Orthorhombic V6MoAl from first principles

The starting structure is a calculated one from the Open Quantum Materials Database.

Method
Our DFT code relaxed the cell in r2SCAN, with our DFT code's soft PAW datasets, plane waves to 500 eV, Gaussian smearing of 0.1 eV. A copy was also relaxed with PBEsol (our DFT code).

Computing times, on virtual CPUs of a shared AMD EPYC server
Method | k-points | One run
r2SCAN (our DFT code) | 8×7×7 | 77 s on 1 CPU
PBEsol (our DFT code) | 8×7×7 | 54 s on 1 CPU
SCAN (GPAW) | 8×7×7 | not given
HSE06 (our DFT code) | 7×6×6 | 89 s on 4 CPUs
One run is the wall time to compute the 8-atom cell from scratch, at fixed geometry with those k-points, plus any analysis of its bands, orbitals and charges, which differs between methods.

The resistivity is only the part that phonons cause in a perfect, ordered crystal, by the Boltzmann equation with harmonic phonons and no thermal expansion. In tests, half of 74 compounds measured 1.1 to 2 times r2SCAN's value, or 1.2 to 2.1 times PBEsol's, in part from their defects. A quarter measured more, carbides often several times as much, and a few about a third less than was computed. With a mean free path under about 3 nm a real metal's resistivity begins to saturate. That is left out, and may be why PBEsol puts titanium's and vanadium's about 25% high. Vanadium's is 60% high in r2SCAN, which makes its coupling too strong. The mean over directions is the inverse of the mean conductivity, and is near a polycrystal's value.

Structure
{"space_group": "Amm2 (No. 38)", "abc_angstrom": [4.222, 6.064, 8.562], "angles": [90, 90, 90], "sites": [["Al", "2b", 0.5, 0, 0.2408], ["V", "2a", 0, 0, 0.0002], ["V", "2b", 0.5, 0, 0.7455], ["V", "4d", 0, 0.2718, 0.2429], ["V", "4e", 0.5, 0.2506, 0.4926], ["Mo", "2a", 0, 0, 0.4833]]}

Properties
Property | r2SCAN | PBEsol
Formation energy (eV/atom) | −0.135 | −0.109
Volume per atom (Å³) | 13.70 | 13.42
Resistivity from phonons at 300 K (mean over directions), in μΩ cm | 84.5 | 65.1
Bulk modulus (GPa) | n/a | 195

It has no band gap in r2SCAN, and the states at the Fermi level are mainly V d. It has none in HSE06 either.

Stability
At 0 K, r2SCAN finds no imaginary vibration in a supercell of 96 atoms.